Crystal record: W2Co6Al3Cu (I4mm)

W2Co6Al3Cu was built from WCo3Al2 (P4/mmm) by replacing 25% of the Al by Cu in an ordered pattern.

Method
The geometry is from PBEsol (420 eV cutoff) under symmetry constraints. Values from the hybrid HSE06 and the machine-learned potential PET-OMat-S follow a separate relaxation.

Computing times, on virtual CPUs of a shared AMD EPYC server
Method | k-points | One run
PBEsol | 8×8×8 | 94 s on 1 CPU
r2SCAN | 8×8×8 | 76 s on 1 CPU
HSE06 | 8×8×8 | 58 s on 16 CPUs
HSE12s | 8×8×8 | 80 s on 16 CPUs
PET-OMat-S | n/a | under 1 s on 1 CPU
PBEsol+DMFT (w2dynamics) | 10×10×10 | not given
One run is the wall time to compute the 12-atom cell from scratch, at fixed geometry with those k-points, plus any analysis of its bands, orbitals and charges, which differs between methods. DMFT's k-points and times are for primitive cells, which can have fewer atoms, and one run covers its bands and all the iterations of its loop.

The properties listed below are for a state with no moment on Co. HSE06 tends to make a metal's bands too wide and its moments too large, so a GGA is often nearer to measurement. The density of states is a broadened average over interpolated bands, and can be 20% or more from the value at the Fermi level itself.

Structure
data_W2Co6Al3Cu
_symmetry_space_group_name_H-M 'I4mm'
_symmetry_Int_Tables_number 107
_cell_length_a 3.845
_cell_length_b 3.845
_cell_length_c 18.892
_cell_angle_alpha 90
_cell_angle_beta 90
_cell_angle_gamma 90
loop_
_atom_site_label
_atom_site_fract_x
_atom_site_fract_y
_atom_site_fract_z
Cu1 0 0 0.1717
Al1 0 0 0.6721
Al2 0 0 0.3271
Al3 0 0 0.8281
Co1 0 0.5 0.2514
Co2 0 0.5 0.0908
Co3 0 0.5 0.4078
W1 0 0 0.0004
W2 0 0 0.5005

Properties
Property | PBEsol | HSE06 | PET-OMat-S
Formation energy (eV/atom) | −0.268 | 0.061 | −0.251
Volume per atom (Å³) | 11.64 | 11.57 | 12.03
Bulk modulus (GPa) | 230 | n/a | 202
Density of states within 0.4 eV of E_F (states/eV per atom) | 0.77 | 0.35 | n/a
Shear modulus (GPa) | 125 | n/a | 107

It has no band gap in PBEsol, and the states at the Fermi level are mainly Co d. It has none in HSE06 or HSE12s either. The force field EAM disagrees on the shear modulus, giving 40 GPa. Dynamical mean-field theory (PBEsol+DMFT in w2dynamics; U = 7.3 eV and J = 0.88 eV on Co d) describes the paramagnet at 600 K. Such results depend on U and J. The paramagnet is a Fermi liquid. It has a mass enhancement of 1.4 and no large unscreened d moment.

Stability
At 0 K, PBEsol finds no imaginary vibration at the zone centre. Its PBEsol energy of mixing from WCo3Al2 and WCo3Cu2 in the P4/mmm structure is −6 meV/atom.